Computed properties of Zn5S3Te2 (C2)

Zn5S3Te2 was modelled from Zn5S3Se2 (C2; itself made from ZnS by substitution) by replacing Se by Te.

PBEsol: plane-wave DFT (our DFT code), gave the structure
HSE06@PBE: hybrid DFT (GPAW), at the PBEsol geometry
SevenNet-0: machine-learned potential, relaxed for itself
r2SCAN: meta-GGA DFT (our DFT code), at the PBEsol geometry

Computing times, on virtual CPUs of a shared Intel Xeon (Granite Rapids) server
Method | k-points | One run
PBEsol (our DFT code) | 6×6×4 | 76 s on 4 CPUs
r2SCAN (our DFT code) | 6×6×4 | 1.8 min on 1 CPU
HSE06@PBE (GPAW) | 3×3×2 | not given
SevenNet-0 | n/a | under 1 s on 1 CPU
One run is the wall time to compute the 10-atom cell from scratch, at fixed geometry with those k-points, plus any analysis of its bands, orbitals and charges, which differs between methods.

Spin-orbit coupling is left out of the properties listed below, though the crystal holds Te. The formation energy's elemental references include the S8 molecule.

The crystal is monoclinic (C2). Its primitive cell in extended XYZ format, in Å:
10
Lattice="6.2873 -2.8176 0.003 6.2873 2.8176 0.003 -6.2842 0 6.3013" pbc="T T T"
S 5.681 0.838 1.971
S 0.609 0.838 4.336
S 3.145 -1.978 3.154
Zn 2.403 2.243 4.854
Zn 3.888 2.243 1.453
Zn 5.062 -0.698 3.65
Zn 6.287 -0.262 0.003
Zn 1.228 -0.698 2.658
Te 4.435 0.851 5.645
Te 1.855 0.851 0.662

At 0 K, SevenNet-0 finds no imaginary vibration in a supercell of 40 atoms.

Band gap (eV): PBEsol gives 1.48, HSE06@PBE gives 2.54, r2SCAN gives 2.13
Formation energy (eV/atom): PBEsol gives −0.622, SevenNet-0 gives −0.635
Volume per atom (Å³): PBEsol gives 22.34, SevenNet-0 gives 23.71
Bulk modulus (GPa): SevenNet-0 gives 57
Harmonic-mean electron mass (m_e): r2SCAN gives 0.158
Harmonic-mean hole mass (m_e): r2SCAN gives 0.38

In PBEsol the gap is direct; the valence edge is mainly Te p and S p; the conduction edge is mainly Zn s and S s. The force field Stillinger-Weber disagrees on the bulk modulus, giving 88 GPa.